Relaxed structures: GeSe

The amount of Pt in GeSe was varied, by putting it in place of one Ge atom in cells of 32, 16 and 8 atoms. In each cell the atoms and the lattice relaxed.

Pt substituting for Ge in GeSe (Pnma), 6.25% Pt, relaxed in r2SCAN+rVV10:
32
Lattice="-0.0824 0 -9.1021 -0.0412 -7.6933 -4.5511 -10.7356 0 -0.1025" pbc="T T T"
Pt -9.708 -6.732 -12.433
Ge -3.945 -6.732 -11.951
Se -9.3 -4.527 -11.52
Se -1.326 -6.732 -11.347
Ge -6.804 -4.78 -11.039
Ge -1.282 -4.713 -9.662
Se -7.042 -6.732 -9.379
Se -7.016 -2.918 -9.267
Se -3.794 -4.82 -9.153
Se -3.854 -0.935 -9.068
Ge -9.483 -6.732 -8.709
Ge -9.504 -2.996 -8.716
Ge -4.142 -6.732 -7.467
Ge -4.133 -2.911 -7.435
Se -9.25 -4.858 -7.001
Se -9.259 -1.243 -6.968
Se -1.666 -6.732 -6.852
Se -1.655 -2.908 -6.833
Ge -6.762 -0.99 -6.488
Ge -6.849 -4.925 -6.203
Ge -1.311 -4.832 -5.168
Ge -1.241 -1.057 -5.111
Se -6.974 -2.852 -4.716
Se -3.753 -0.95 -4.602
Se -3.813 -4.835 -4.517
Se -7.427 -6.732 -4.437
Ge -9.463 -2.774 -4.165
Ge -4.092 -2.859 -2.884
Se -9.209 -0.912 -2.45
Se -1.614 -2.862 -2.282
Ge -6.808 -0.845 -1.652
Ge -1.27 -0.938 -0.617

Pt substituting for Ge in GeSe (Pnma), 6.25% Pt, relaxed in rVV10:
32
Lattice="-0.0807 0 -9.0762 -0.0404 -7.9564 -4.5381 -11.0275 0 -0.0976" pbc="T T T"
Pt -9.924 -6.962 -12.385
Ge -4.051 -6.962 -11.954
Se -1.338 -6.962 -11.364
Se -9.553 -4.705 -11.449
Ge -6.982 -4.954 -10.978
Ge -1.354 -4.877 -9.644
Se -7.197 -6.962 -9.268
Se -3.93 -4.988 -9.183
Se -7.173 -3.018 -9.18
Se -4.001 -0.965 -9.11
Ge -9.736 -3.105 -8.671
Ge -9.718 -6.962 -8.646
Ge -4.24 -6.962 -7.452
Ge -4.23 -3.005 -7.426
Se -1.689 -6.962 -6.888
Se -9.521 -5.017 -6.898
Se -1.678 -3 -6.876
Se -9.512 -1.263 -6.911
Ge -6.942 -1.013 -6.44
Ge -7.039 -5.074 -6.18
Ge -1.37 -4.998 -5.163
Ge -1.314 -1.09 -5.106
Se -3.961 -5.002 -4.572
Se -7.132 -2.949 -4.642
Se -3.89 -0.98 -4.645
Se -7.572 -6.962 -4.373
Ge -9.696 -2.862 -4.133
Ge -4.189 -2.963 -2.888
Se -9.481 -0.95 -2.36
Se -1.637 -2.967 -2.338
Ge -6.998 -0.893 -1.642
Ge -1.33 -0.97 -0.625

Pt substituting for Ge in GeSe (Pnma), 12.5% Pt, relaxed in r2SCAN+rVV10:
16
Lattice="0.0882 3.9539 4.3771 0.0882 -3.9539 4.3771 10.6615 0 0.2127" pbc="T T T"
Pt 1.256 0.988 1.292
Ge 6.882 0.988 1.723
Se 1.506 -1.259 2.14
Se 9.483 0.988 2.319
Ge 3.953 -1.163 2.78
Ge 9.555 -1.068 4
Ge 9.555 3.045 4
Se 3.873 0.988 4.22
Se 7.023 -0.978 4.493
Se 7.023 2.955 4.493
Se 3.571 -2.965 4.628
Ge 1.422 0.988 4.706
Ge 6.695 0.988 6.197
Se 1.594 -0.718 6.517
Se 9.183 0.988 6.694
Ge 4.042 -0.814 7.157

Pt substituting for Ge in GeSe (Pnma), 12.5% Pt, relaxed in rVV10:
16
Lattice="0.0792 4.0738 4.3928 0.0792 -4.0738 4.3928 10.9409 0 0.1859" pbc="T T T"
Pt 1.304 1.018 1.322
Ge 7.042 1.018 1.694
Se 1.53 -1.292 2.173
Se 9.738 1.018 2.285
Ge 4.046 -1.195 2.791
Ge 9.761 -1.116 3.999
Ge 9.761 3.153 3.999
Se 4.017 1.018 4.275
Se 7.157 -1.016 4.441
Se 7.157 3.053 4.441
Se 3.671 -3.055 4.686
Ge 1.489 1.018 4.695
Ge 6.878 1.018 6.189
Se 1.609 -0.745 6.566
Se 9.43 1.018 6.64
Ge 4.125 -0.842 7.183

Pt substituting for Ge in GeSe (Pnma), 25% Pt, relaxed in r2SCAN+rVV10:
8
Lattice="0 3.7912 0 0.4757 0 5.4493 8.6667 0 1.2214" pbc="T T T"
Pt 0.616 0.948 1.144
Ge 5.288 0.948 2.298
Se 1.39 2.843 2.939
Se 7.246 0.948 3.703
Ge 3.733 2.843 3.84
Se 3.339 0.948 5.528
Se 6.485 2.843 6.185
Ge 8.949 2.843 6.496

Pt substituting for Ge in GeSe (Pnma), 25% Pt, relaxed in rVV10:
8
Lattice="0 3.8749 0 0.3994 0 5.4956 9.0486 0 1.0771" pbc="T T T"
Pt 0.623 0.969 1.148
Ge 5.539 0.969 2.19
Se 1.393 2.906 2.924
Se 7.595 0.969 3.601
Ge 3.791 2.906 3.877
Se 3.347 0.969 5.587
Se 6.668 2.906 6.083
Ge 9.234 2.906 6.376
